Relaxed structures: MnGeO3

In MnGeO3, one Ge atom in 8 was replaced by B or Sb. All runs used one cell of 40 atoms, in which the atoms and the lattice relaxed.

B substituting for Ge in MnGeO3 (R-3), 1 in 8, spin-polarized, relaxed in PBEsol (Quantum ESPRESSO):
{"group": "R3", "cell": {"a": 9.92, "c": 14.302}, "sites": [["B", "3a", 0, 0, 0.098], ["Ge", "3a", 0, 0, 0.8433], ["Ge", "9b", 0.0045, 0.4999, 0.1552], ["Ge", "9b", 0.0102, 0.5101, 0.8484], ["Mn", "3a", 0, 0, 0.3368], ["Mn", "3a", 0, 0, 0.6372], ["Mn", "9b", 0.0014, 0.5026, 0.6395], ["Mn", "9b", 0.1642, 0.3339, 0.6936], ["O", "9b", 0.0049, 0.321, 0.5734], ["O", "9b", 0.0103, 0.8222, 0.5747], ["O", "9b", 0.015, 0.6758, 0.0971], ["O", "9b", 0.0164, 0.1485, 0.0938], ["O", "9b", 0.0217, 0.8472, 0.2608], ["O", "9b", 0.1521, 0.4693, 0.091], ["O", "9b", 0.161, 0.0166, 0.7577], ["O", "9b", 0.1736, 0.1496, 0.9098]]}

Sb substituting for Ge in MnGeO3 (R-3), 1 in 8, spin-polarized, relaxed in PBEsol (Quantum ESPRESSO):
{"group": "R3", "cell": {"a": 10.157, "c": 14.31}, "sites": [["Ge", "3a", 0, 0, 0.8452], ["Ge", "9b", 0.167, 0.3343, 0.4917], ["Ge", "9b", 0.1714, 0.344, 0.1767], ["Mn", "3a", 0, 0, 0.3617], ["Mn", "3a", 0, 0, 0.6373], ["Mn", "9b", 0.01, 0.5091, 0.3641], ["Mn", "9b", 0.1679, 0.8317, 0.9685], ["O", "9b", 0.0069, 0.3171, 0.5745], ["O", "9b", 0.0092, 0.8198, 0.5783], ["O", "9b", 0.0224, 0.8508, 0.2428], ["O", "9b", 0.0237, 0.6721, 0.0942], ["O", "9b", 0.0315, 0.2023, 0.0813], ["O", "9b", 0.1568, 0.4889, 0.0956], ["O", "9b", 0.1596, 0.0184, 0.7597], ["O", "9b", 0.1732, 0.1507, 0.9096], ["Sb", "3a", 0, 0, 0.1452]]}
